Relaxed structures: CdSnAsSb

In CdSnAsSb, a fraction x of the Sn atoms was replaced by Pb. Every composition used one cell of 12 atoms with 3 of these sites, and the atoms and the lattice relaxed.

CdSnAsSb (Cm), relaxed in r2SCAN (our DFT code):
{"group": "Cm", "cell": {"a": 7.752, "b": 4.475, "c": 7.746, "beta": 109.49}, "sites": [["As", "2a", 0.3549, 0, 0.0645], ["Cd", "2a", 0.0001, 0, 0.0001], ["Sb", "2a", 0.3633, 0.5, 0.5901], ["Sn", "2a", 0.4722, 0, 0.4168]]}

CdSnAsSb (Cm), relaxed in PBEsol (our DFT code):
{"group": "Cm", "cell": {"a": 7.696, "b": 4.453, "c": 7.666, "beta": 109.62}, "sites": [["As", "2a", 0.3535, 0, 0.0603], ["Cd", "2a", 0.4997, 0.5, 0.0001], ["Sb", "2a", 0.365, 0.5, 0.5936], ["Sn", "2a", 0.4724, 0, 0.4175]]}

CdSnAsSb (Cm), relaxed in HSE06 (our DFT code):
{"group": "Cm", "cell": {"a": 7.749, "b": 4.473, "c": 7.758, "beta": 109.44}, "sites": [["As", "2a", 0.3554, 0, 0.0659], ["Cd", "2a", 0, 0, 0.9997], ["Sb", "2a", 0.3628, 0.5, 0.5888], ["Sn", "2a", 0.4723, 0, 0.4171]]}

CdSnAsSb (Cm), relaxed in LDA (SIESTA):
{"group": "Cm", "cell": {"a": 7.662, "b": 4.431, "c": 7.619, "beta": 109.65}, "sites": [["As", "2a", 0.3529, 0, 0.0584], ["Cd", "2a", 0.4998, 0.5, 0.0002], ["Sb", "2a", 0.3653, 0.5, 0.5949], ["Sn", "2a", 0.4725, 0, 0.4179]]}

Cd3Sn2PbAs3Sb3 (Cm), relaxed in PBEsol (our DFT code):
{"group": "Cm", "cell": {"a": 7.726, "b": 13.416, "c": 7.708, "beta": 109.74}, "sites": [["As", "2a", 0.4849, 0.5, 0.9548], ["As", "4b", 0.4796, 0.1663, 0.9366], ["Cd", "2a", 0.3352, 0, 0.9994], ["Cd", "4b", 0.3342, 0.3322, 0.0002], ["Pb", "2a", 0.3614, 0.5, 0.5857], ["Sb", "2a", 0.4597, 0, 0.4032], ["Sb", "4b", 0.47, 0.3298, 0.4042], ["Sn", "4b", 0.3598, 0.1665, 0.5801]]}

Cd3Sn2PbAs3Sb3 (Cm), relaxed in HSE06 (our DFT code):
{"group": "Cm", "cell": {"a": 7.782, "b": 13.476, "c": 7.795, "beta": 109.47}, "sites": [["As", "2a", 0.1844, 0.5, 0.0524], ["As", "4b", 0.1891, 0.1664, 0.0687], ["Cd", "2a", 0.3322, 0, 0.0001], ["Cd", "4b", 0.3336, 0.3322, 0.9996], ["Pb", "2a", 0.3051, 0.5, 0.4142], ["Sb", "2a", 0.2036, 0, 0.5915], ["Sb", "4b", 0.194, 0.33, 0.5909], ["Sn", "4b", 0.3064, 0.1665, 0.419]]}

Cd3Sn2PbAs3Sb3 (Cm), relaxed in LDA (SIESTA):
{"group": "Cm", "cell": {"a": 7.689, "b": 13.35, "c": 7.661, "beta": 109.76}, "sites": [["As", "2a", 0.4858, 0.5, 0.9578], ["As", "4b", 0.48, 0.1663, 0.9381], ["Cd", "2a", 0.3351, 0, 0.999], ["Cd", "4b", 0.3338, 0.3322, 0.9997], ["Pb", "2a", 0.3619, 0.5, 0.5864], ["Sb", "2a", 0.4604, 0, 0.402], ["Sb", "4b", 0.4693, 0.33, 0.4028], ["Sn", "4b", 0.3596, 0.1664, 0.5794]]}

Cd3SnPb2As3Sb3 (Cm), relaxed in PBEsol (our DFT code):
{"group": "Cm", "cell": {"a": 7.756, "b": 13.469, "c": 7.75, "beta": 109.78}, "sites": [["As", "2a", 0.1458, 0.5, 0.9335], ["As", "4b", 0.1511, 0.167, 0.9516], ["Cd", "2a", 0.0007, 0, 0], ["Cd", "4b", 0.0022, 0.3345, 0.0002], ["Pb", "4b", 0.0272, 0.1668, 0.5835], ["Sb", "2a", 0.1386, 0, 0.4015], ["Sb", "4b", 0.1285, 0.3369, 0.401], ["Sn", "2a", 0.0256, 0.5, 0.578]]}

Cd3SnPb2As3Sb3 (Cm), relaxed in HSE06 (our DFT code):
{"group": "Cm", "cell": {"a": 7.814, "b": 13.533, "c": 7.832, "beta": 109.46}, "sites": [["As", "2a", 0.3565, 0, 0.0715], ["As", "4b", 0.3518, 0.333, 0.0553], ["Cd", "2a", 0.0009, 0, 0], ["Cd", "4b", 0.4992, 0.1654, 0.9996], ["Pb", "4b", 0.4722, 0.3332, 0.416], ["Sb", "2a", 0.3584, 0.5, 0.5932], ["Sb", "4b", 0.3677, 0.1634, 0.5935], ["Sn", "2a", 0.4736, 0, 0.4209]]}

Cd3SnPb2As3Sb3 (Cm), relaxed in LDA (SIESTA):
{"group": "Cm", "cell": {"a": 7.717, "b": 13.403, "c": 7.7, "beta": 109.79}, "sites": [["As", "2a", 0.1459, 0.5, 0.9347], ["As", "4b", 0.1518, 0.167, 0.9542], ["Cd", "2a", 0.4999, 0.5, 0.9991], ["Cd", "4b", 0.0018, 0.3345, 0.9994], ["Pb", "4b", 0.0276, 0.1668, 0.5838], ["Sb", "2a", 0.1376, 0, 0.4002], ["Sb", "4b", 0.1288, 0.3366, 0.3999], ["Sn", "2a", 0.0252, 0.5, 0.577]]}

CdPbAsSb (Cm), relaxed in r2SCAN (our DFT code):
{"group": "Cm", "cell": {"a": 7.841, "b": 4.538, "c": 7.87, "beta": 109.54}, "sites": [["As", "2a", 0.3518, 0, 0.056], ["Cd", "2a", 0.4991, 0.5, 0.9995], ["Pb", "2a", 0.4727, 0, 0.4179], ["Sb", "2a", 0.3669, 0.5, 0.5981]]}

CdPbAsSb (Cm), relaxed in PBEsol (our DFT code):
{"group": "Cm", "cell": {"a": 7.785, "b": 4.506, "c": 7.788, "beta": 109.68}, "sites": [["As", "2a", 0.3503, 0, 0.0518], ["Cd", "2a", 0.4989, 0.5, 0.9996], ["Pb", "2a", 0.4729, 0, 0.4186], ["Sb", "2a", 0.3683, 0.5, 0.6016]]}

CdPbAsSb (Cm), relaxed in HSE06 (our DFT code):
{"group": "Cm", "cell": {"a": 7.844, "b": 4.531, "c": 7.869, "beta": 109.44}, "sites": [["As", "2a", 0.3527, 0, 0.0583], ["Cd", "2a", 0.4997, 0.5, 0.9994], ["Pb", "2a", 0.4726, 0, 0.4179], ["Sb", "2a", 0.3654, 0.5, 0.5958]]}

CdPbAsSb (Cm), relaxed in LDA (SIESTA):
{"group": "Cm", "cell": {"a": 7.746, "b": 4.484, "c": 7.738, "beta": 109.7}, "sites": [["As", "2a", 0.3498, 0, 0.0496], ["Cd", "2a", 0.4995, 0.5, 0.0006], ["Pb", "2a", 0.4727, 0, 0.4186], ["Sb", "2a", 0.3685, 0.5, 0.6027]]}
